Relaxed structures: TlCu3Se2

Biaxial strain was applied to TlCu3Se2 in the (001) plane. Positive strain is tensile. The atoms and the rest of the lattice relaxed, so that the only stress is the imposed one.

TlCu3Se2 (C2/m), relaxed in HSE06:
{"group": "C2/m", "cell": {"a": 15.231, "b": 4.008, "c": 8.578, "beta": 111.51}, "sites": [["Cu", "4i", 0.0583, 0, 0.4048], ["Cu", "4i", 0.0858, 0.5, 0.6285], ["Cu", "4i", 0.188, 0.5, 0.4488], ["Se", "4i", 0.0229, 0.5, 0.2296], ["Se", "4i", 0.1927, 0, 0.6742], ["Tl", "4i", 0.1374, 0, 0.0563]]}

TlCu3Se2 (C2/m), relaxed in PBEsol:
{"group": "C2/m", "cell": {"a": 14.699, "b": 3.859, "c": 8.494, "beta": 110.62}, "sites": [["Cu", "4i", 0.0565, 0, 0.4095], ["Cu", "4i", 0.0804, 0.5, 0.6276], ["Cu", "4i", 0.1875, 0.5, 0.4537], ["Se", "4i", 0.027, 0.5, 0.2203], ["Se", "4i", 0.1935, 0, 0.6788], ["Tl", "4i", 0.1397, 0, 0.046]]}

TlCu3Se2 (C2/m), relaxed in r2SCAN+SOC:
{"group": "C2/m", "cell": {"a": 14.861, "b": 3.902, "c": 8.663, "beta": 110.24}, "sites": [["Cu", "4i", 0.0569, 0, 0.4113], ["Cu", "4i", 0.0801, 0.5, 0.6249], ["Cu", "4i", 0.1872, 0.5, 0.4533], ["Se", "4i", 0.0272, 0.5, 0.2252], ["Se", "4i", 0.1924, 0, 0.6737], ["Tl", "4i", 0.1383, 0, 0.0477]]}

TlCu3Se2 (C2/m), relaxed in r2SCAN50:
{"group": "C2/m", "cell": {"a": 15.433, "b": 4.035, "c": 8.483, "beta": 111.8}, "sites": [["Cu", "4i", 0.0632, 0, 0.4019], ["Cu", "4i", 0.092, 0.5, 0.6396], ["Cu", "4i", 0.1888, 0.5, 0.4529], ["Se", "4i", 0.0227, 0.5, 0.2349], ["Se", "4i", 0.1944, 0, 0.6742], ["Tl", "4i", 0.1334, 0, 0.0459]]}

TlCu3Se2 (C2/m), -1.5% biaxial strain in the (001) plane, relaxed in HSE06:
{"group": "C2/m", "cell": {"a": 15.011, "b": 3.948, "c": 8.716, "beta": 111.02}, "sites": [["Cu", "4i", 0.0566, 0, 0.4042], ["Cu", "4i", 0.084, 0.5, 0.6312], ["Cu", "4i", 0.187, 0.5, 0.4509], ["Se", "4i", 0.0246, 0.5, 0.2252], ["Se", "4i", 0.1911, 0, 0.6699], ["Tl", "4i", 0.138, 0, 0.0554]]}

TlCu3Se2 (C2/m), -1.5% biaxial strain in the (001) plane, relaxed in PBEsol:
{"group": "C2/m", "cell": {"a": 14.479, "b": 3.801, "c": 8.648, "beta": 110.42}, "sites": [["Cu", "4i", 0.0556, 0, 0.4094], ["Cu", "4i", 0.0792, 0.5, 0.6298], ["Cu", "4i", 0.1866, 0.5, 0.4565], ["Se", "4i", 0.029, 0.5, 0.218], ["Se", "4i", 0.1937, 0, 0.6761], ["Tl", "4i", 0.1398, 0, 0.0377]]}

TlCu3Se2 (C2/m), -1.5% biaxial strain in the (001) plane, relaxed in r2SCAN:
{"group": "C2/m", "cell": {"a": 14.674, "b": 3.853, "c": 8.774, "beta": 109.92}, "sites": [["Cu", "4i", 0.0563, 0, 0.4106], ["Cu", "4i", 0.079, 0.5, 0.6261], ["Cu", "4i", 0.1864, 0.5, 0.4538], ["Se", "4i", 0.0284, 0.5, 0.2228], ["Se", "4i", 0.1917, 0, 0.6716], ["Tl", "4i", 0.1392, 0, 0.0444]]}

TlCu3Se2 (C2/m), -1.5% biaxial strain in the (001) plane, relaxed in r2SCAN50:
{"group": "C2/m", "cell": {"a": 15.211, "b": 3.977, "c": 8.626, "beta": 111.29}, "sites": [["Cu", "4i", 0.0601, 0, 0.4007], ["Cu", "4i", 0.09, 0.5, 0.6424], ["Cu", "4i", 0.1876, 0.5, 0.454], ["Se", "4i", 0.0242, 0.5, 0.2293], ["Se", "4i", 0.1918, 0, 0.6684], ["Tl", "4i", 0.1346, 0, 0.0484]]}

TlCu3Se2 (C2/m), +1.5% biaxial strain in the (001) plane, relaxed in HSE06:
{"group": "C2/m", "cell": {"a": 15.468, "b": 4.068, "c": 8.446, "beta": 112.06}, "sites": [["Cu", "4i", 0.0619, 0, 0.4054], ["Cu", "4i", 0.0878, 0.5, 0.6262], ["Cu", "4i", 0.1889, 0.5, 0.4469], ["Se", "4i", 0.0214, 0.5, 0.2346], ["Se", "4i", 0.1949, 0, 0.6795], ["Tl", "4i", 0.1365, 0, 0.0554]]}

TlCu3Se2 (C2/m), +1.5% biaxial strain in the (001) plane, relaxed in PBEsol:
{"group": "C2/m", "cell": {"a": 14.92, "b": 3.917, "c": 8.362, "beta": 111.11}, "sites": [["Cu", "4i", 0.0571, 0, 0.4092], ["Cu", "4i", 0.082, 0.5, 0.6253], ["Cu", "4i", 0.1881, 0.5, 0.4512], ["Se", "4i", 0.0248, 0.5, 0.2229], ["Se", "4i", 0.1941, 0, 0.6813], ["Tl", "4i", 0.1395, 0, 0.0521]]}

TlCu3Se2 (C2/m), +1.5% biaxial strain in the (001) plane, relaxed in r2SCAN:
{"group": "C2/m", "cell": {"a": 15.121, "b": 3.97, "c": 8.516, "beta": 110.87}, "sites": [["Cu", "4i", 0.0579, 0, 0.4116], ["Cu", "4i", 0.0822, 0.5, 0.6225], ["Cu", "4i", 0.1882, 0.5, 0.4508], ["Se", "4i", 0.0248, 0.5, 0.2295], ["Se", "4i", 0.1936, 0, 0.6771], ["Tl", "4i", 0.1381, 0, 0.0517]]}

TlCu3Se2 (C2/m), +1.5% biaxial strain in the (001) plane, relaxed in r2SCAN50:
{"group": "C2/m", "cell": {"a": 15.674, "b": 4.098, "c": 8.345, "beta": 112.56}, "sites": [["Cu", "4i", 0.0662, 0, 0.4018], ["Cu", "4i", 0.0922, 0.5, 0.6327], ["Cu", "4i", 0.1899, 0.5, 0.4514], ["Se", "4i", 0.0212, 0.5, 0.2408], ["Se", "4i", 0.1972, 0, 0.6799], ["Tl", "4i", 0.1329, 0, 0.0432]]}

TlCu3Se2 (C2/m), +3% biaxial strain in the (001) plane, relaxed in HSE06:
{"group": "C2/m", "cell": {"a": 15.696, "b": 4.128, "c": 8.326, "beta": 112.69}, "sites": [["Cu", "4i", 0.0658, 0, 0.4047], ["Cu", "4i", 0.0891, 0.5, 0.6228], ["Cu", "4i", 0.1898, 0.5, 0.4454], ["Se", "4i", 0.0201, 0.5, 0.2394], ["Se", "4i", 0.1971, 0, 0.6842], ["Tl", "4i", 0.1359, 0, 0.0533]]}

TlCu3Se2 (C2/m), +3% biaxial strain in the (001) plane, relaxed in PBEsol:
{"group": "C2/m", "cell": {"a": 15.141, "b": 3.975, "c": 8.233, "beta": 111.67}, "sites": [["Cu", "4i", 0.0577, 0, 0.4089], ["Cu", "4i", 0.0835, 0.5, 0.6228], ["Cu", "4i", 0.1888, 0.5, 0.4488], ["Se", "4i", 0.0226, 0.5, 0.2257], ["Se", "4i", 0.195, 0, 0.684], ["Tl", "4i", 0.1392, 0, 0.0565]]}

TlCu3Se2 (C2/m), +3% biaxial strain in the (001) plane, relaxed in r2SCAN:
{"group": "C2/m", "cell": {"a": 15.345, "b": 4.029, "c": 8.388, "beta": 111.45}, "sites": [["Cu", "4i", 0.0594, 0, 0.412], ["Cu", "4i", 0.0838, 0.5, 0.62], ["Cu", "4i", 0.1891, 0.5, 0.4491], ["Se", "4i", 0.0231, 0.5, 0.2334], ["Se", "4i", 0.1952, 0, 0.6808], ["Tl", "4i", 0.1376, 0, 0.0537]]}

TlCu3Se2 (C2/m), +3% biaxial strain in the (001) plane, relaxed in r2SCAN+SOC:
{"group": "C2/m", "cell": {"a": 15.308, "b": 4.019, "c": 8.401, "beta": 111.38}, "sites": [["Cu", "4i", 0.0591, 0, 0.4119], ["Cu", "4i", 0.0836, 0.5, 0.6204], ["Cu", "4i", 0.1889, 0.5, 0.4494], ["Se", "4i", 0.0233, 0.5, 0.2324], ["Se", "4i", 0.195, 0, 0.6805], ["Tl", "4i", 0.1377, 0, 0.0546]]}

TlCu3Se2 (C2/m), +3% biaxial strain in the (001) plane, relaxed in r2SCAN50:
{"group": "C2/m", "cell": {"a": 15.906, "b": 4.158, "c": 8.234, "beta": 113.3}, "sites": [["Cu", "4i", 0.0684, 0, 0.4005], ["Cu", "4i", 0.0922, 0.5, 0.6275], ["Cu", "4i", 0.1908, 0.5, 0.4508], ["Se", "4i", 0.02, 0.5, 0.2451], ["Se", "4i", 0.1991, 0, 0.6833], ["Tl", "4i", 0.1328, 0, 0.0404]]}

TlCu3Se2 (C2/m), +3% biaxial strain in the (001) plane, other dimensions held, relaxed in HSE06:
{"group": "C2/m", "cell": {"a": 15.696, "b": 4.128, "c": 8.612, "beta": 112.07}, "sites": [["Cu", "4i", 0.0663, 0, 0.4061], ["Cu", "4i", 0.0886, 0.5, 0.6207], ["Cu", "4i", 0.1893, 0.5, 0.4453], ["Se", "4i", 0.0208, 0.5, 0.2442], ["Se", "4i", 0.1953, 0, 0.6769], ["Tl", "4i", 0.1366, 0, 0.0736]]}

TlCu3Se2 (C2/m), +3% biaxial strain in the (001) plane, other dimensions held, relaxed in PBEsol:
{"group": "C2/m", "cell": {"a": 15.14, "b": 3.975, "c": 8.526, "beta": 111.19}, "sites": [["Cu", "4i", 0.0577, 0, 0.41], ["Cu", "4i", 0.0827, 0.5, 0.6189], ["Cu", "4i", 0.1879, 0.5, 0.4476], ["Se", "4i", 0.0221, 0.5, 0.2303], ["Se", "4i", 0.193, 0, 0.6762], ["Tl", "4i", 0.1388, 0, 0.0733]]}

TlCu3Se2 (C2/m), +3% biaxial strain in the (001) plane, other dimensions held, relaxed in r2SCAN:
{"group": "C2/m", "cell": {"a": 15.344, "b": 4.029, "c": 8.677, "beta": 110.9}, "sites": [["Cu", "4i", 0.0593, 0, 0.413], ["Cu", "4i", 0.0828, 0.5, 0.6167], ["Cu", "4i", 0.1882, 0.5, 0.4479], ["Se", "4i", 0.0232, 0.5, 0.2374], ["Se", "4i", 0.1931, 0, 0.6731], ["Tl", "4i", 0.1378, 0, 0.0708]]}

TlCu3Se2 (C2/m), +3% biaxial strain in the (001) plane, other dimensions held, relaxed in r2SCAN50:
{"group": "C2/m", "cell": {"a": 15.906, "b": 4.158, "c": 8.515, "beta": 112.41}, "sites": [["Cu", "4i", 0.0683, 0, 0.4004], ["Cu", "4i", 0.0939, 0.5, 0.6326], ["Cu", "4i", 0.19, 0.5, 0.4516], ["Se", "4i", 0.0207, 0.5, 0.2465], ["Se", "4i", 0.1965, 0, 0.674], ["Tl", "4i", 0.1304, 0, 0.0446]]}
